Relaxed structures: W3MoS8

Sheets with different numbers of (100) layers were taken from layered W3MoS8, stacked as in the bulk. Indices refer to the conventional cell of the ordered crystal (Cm). On the hexagonal axes of the simpler crystal in which Mo and W aren't told apart, (100) is of the type {0001}. Each sheet stands free in vacuum, and its atoms and in-plane lattice relaxed.

W3MoS8 (Cm), relaxed in PBE+D3(BJ) (VASP):
{"group": "Cm", "cell": {"a": 12.584, "b": 6.313, "c": 5.467, "beta": 106.83}, "sites": [["Mo", "2a", 0.001, 0.5, 0.0012], ["S", "2a", 0.1313, 0, 0.4201], ["S", "2a", 0.1314, 0.5, 0.4216], ["S", "2a", 0.3707, 0.5, 0.2465], ["S", "2a", 0.3707, 0, 0.2478], ["S", "4b", 0.1314, 0.2502, 0.9209], ["S", "4b", 0.3707, 0.2498, 0.7472], ["W", "2a", 0.0009, 0, 0.9991], ["W", "4b", 0.001, 0.2503, 0.5012]]}

A sheet of W3MoS8 (Cm), 1 layer, relaxed in PBE+D3(BJ) (VASP):
12
Lattice="6.3155 0 0 0 5.4702 0 0 0 16.1401" pbc="T T F"
S 0 1.821 6.497
S 3.158 1.828 6.497
S 1.578 4.559 6.496
S 4.738 4.559 6.496
W 1.577 0.91 8.07
W 4.738 0.91 8.07
Mo 0 3.645 8.07
W 3.158 3.656 8.07
S 0 1.821 9.644
S 3.158 1.828 9.644
S 1.578 4.559 9.644
S 4.738 4.559 9.644

A sheet of W3MoS8 (Cm), 2 layers, relaxed in PBE+D3(BJ) (VASP):
24
Lattice="6.3138 0 0 0 5.4687 0 0 0 22.1615" pbc="T T F"
S 0 1.82 6.482
S 3.157 1.827 6.482
S 1.578 4.558 6.482
S 4.736 4.558 6.482
W 1.577 0.909 8.056
W 4.737 0.909 8.056
Mo 0 3.643 8.055
W 3.157 3.655 8.056
S 0 1.82 9.626
S 3.157 1.827 9.626
S 1.577 4.558 9.626
S 4.737 4.558 9.626
S 0 0.005 12.536
S 1.58 2.736 12.536
S 4.734 2.736 12.536
S 3.157 5.467 12.535
W 0 1.833 14.107
Mo 3.157 1.822 14.107
W 1.58 4.556 14.106
W 4.734 4.556 14.106
S 0 0.005 15.68
S 1.58 2.736 15.68
S 4.734 2.736 15.68
S 3.157 5.467 15.68
